Relaxed structures: CuAlSe2

In CuAlSe2, every Cu atom was replaced by Li or Au. Each began in the structure of CuAlSe2, and the atoms and the lattice relaxed within its symmetry.

CuAlSe2 (I-42d), relaxed in PBEsol (Quantum ESPRESSO):
{"group": "I-42d", "cell": {"a": 5.554, "c": 11.026}, "sites": [["Al", "4b", 0, 0, 0.5], ["Cu", "4a", 0, 0, 0], ["Se", "8d", 0.2473, 0.75, 0.125]]}

CuAlSe2 (I-42d), relaxed in AM05 (SIESTA):
{"group": "I-42d", "cell": {"a": 5.594, "c": 11.103}, "sites": [["Al", "4b", 0, 0, 0.5], ["Cu", "4a", 0, 0, 0], ["Se", "8d", 0.2492, 0.75, 0.125]]}

LiAlSe2 (I-42d), relaxed in PBEsol (Quantum ESPRESSO):
{"group": "I-42d", "cell": {"a": 5.851, "c": 10.703}, "sites": [["Al", "4b", 0, 0, 0.5], ["Li", "4a", 0, 0, 0], ["Se", "8d", 0.2301, 0.75, 0.625]]}

LiAlSe2 (I-42d), relaxed in AM05 (SIESTA):
{"group": "I-42d", "cell": {"a": 5.915, "c": 10.751}, "sites": [["Al", "4b", 0, 0, 0.5], ["Li", "4a", 0, 0, 0], ["Se", "8d", 0.2265, 0.75, 0.625]]}

AuAlSe2 (I-42d), unstable to distortion according to a learned potential, relaxed in PBEsol (Quantum ESPRESSO):
{"group": "I-42d", "cell": {"a": 5.831, "c": 11.209}, "sites": [["Al", "4b", 0, 0, 0.5], ["Au", "4a", 0, 0, 0], ["Se", "8d", 0.2256, 0.75, 0.625]]}

AuAlSe2 (I-42d), unstable to distortion according to a learned potential, relaxed in AM05 (SIESTA):
{"group": "I-42d", "cell": {"a": 5.916, "c": 11.174}, "sites": [["Al", "4b", 0, 0, 0.5], ["Au", "4a", 0, 0, 0], ["Se", "8d", 0.2214, 0.75, 0.625]]}
